Relaxed structures: CuAl5

In CuAl5, one Cu atom in 4 was replaced by Mn, Ag or Au. All runs used one cell of 24 atoms, in which the atoms and the lattice relaxed.

Mn substituting for Cu in CuAl5 (P-3m1), 1 in 4, spin-polarized, relaxed in r2SCAN (VASP):
{"group": "P-3m1", "cell": {"a": 5.615, "c": 13.291}, "sites": [["Al", "1a", 0, 0, 0], ["Al", "2d", "1/3", "2/3", 0.3498], ["Al", "2d", "1/3", "2/3", 0.826], ["Al", "3e", 0, 0.5, 0], ["Al", "6i", 0.1673, 0.3345, 0.6533], ["Al", "6i", 0.1673, 0.3346, 0.1738], ["Cu", "3f", 0, 0.5, 0.5], ["Mn", "1b", 0, 0, 0.5]]}

Mn substituting for Cu in CuAl5 (P-3m1), 1 in 4, spin-polarized, relaxed in PBEsol (GPAW):
{"group": "P-3m1", "cell": {"a": 5.635, "c": 13.311}, "sites": [["Al", "1a", 0, 0, 0], ["Al", "2d", "1/3", "2/3", 0.3508], ["Al", "2d", "1/3", "2/3", 0.8233], ["Al", "3e", 0, 0.5, 0], ["Al", "6i", 0.1657, 0.3314, 0.6488], ["Al", "6i", 0.1669, 0.3338, 0.1756], ["Cu", "3f", 0, 0.5, 0.5], ["Mn", "1b", 0, 0, 0.5]]}

Ag substituting for Cu in CuAl5 (P-3m1), 1 in 4, relaxed in r2SCAN (VASP):
{"group": "P-3m1", "cell": {"a": 5.647, "c": 13.304}, "sites": [["Ag", "1b", 0, 0, 0.5], ["Al", "1a", 0, 0, 0], ["Al", "2d", "1/3", "2/3", 0.3477], ["Al", "2d", "1/3", "2/3", 0.8294], ["Al", "3e", 0, 0.5, 0], ["Al", "6i", 0.167, 0.334, 0.1725], ["Al", "6i", 0.1701, 0.3402, 0.6571], ["Cu", "3f", 0, 0.5, 0.5]]}

Ag substituting for Cu in CuAl5 (P-3m1), 1 in 4, relaxed in PBEsol (GPAW):
{"group": "P-3m1", "cell": {"a": 5.683, "c": 13.345}, "sites": [["Ag", "1b", 0, 0, 0.5], ["Al", "1a", 0, 0, 0], ["Al", "2d", "1/3", "2/3", 0.3495], ["Al", "2d", "1/3", "2/3", 0.8284], ["Al", "3e", 0, 0.5, 0], ["Al", "6i", 0.167, 0.3339, 0.1738], ["Al", "6i", 0.1702, 0.3405, 0.6552], ["Cu", "3f", 0, 0.5, 0.5]]}

Au substituting for Cu in CuAl5 (P-3m1), 1 in 4, relaxed in r2SCAN (VASP):
{"group": "P-3m1", "cell": {"a": 5.652, "c": 13.275}, "sites": [["Al", "1a", 0, 0, 0], ["Al", "2d", "1/3", "2/3", 0.3467], ["Al", "2d", "1/3", "2/3", 0.8292], ["Al", "3e", 0, 0.5, 0], ["Al", "6i", 0.1667, 0.3334, 0.1729], ["Al", "6i", 0.1701, 0.3402, 0.6559], ["Au", "1b", 0, 0, 0.5], ["Cu", "3f", 0, 0.5, 0.5]]}

Au substituting for Cu in CuAl5 (P-3m1), 1 in 4, relaxed in PBEsol (GPAW):
{"group": "P-3m1", "cell": {"a": 5.69, "c": 13.321}, "sites": [["Al", "1a", 0, 0, 0], ["Al", "2d", "1/3", "2/3", 0.3487], ["Al", "2d", "1/3", "2/3", 0.8283], ["Al", "3e", 0, 0.5, 0], ["Al", "6i", 0.1667, 0.3334, 0.1741], ["Al", "6i", 0.1705, 0.341, 0.6544], ["Au", "1b", 0, 0, 0.5], ["Cu", "3f", 0, 0.5, 0.5]]}
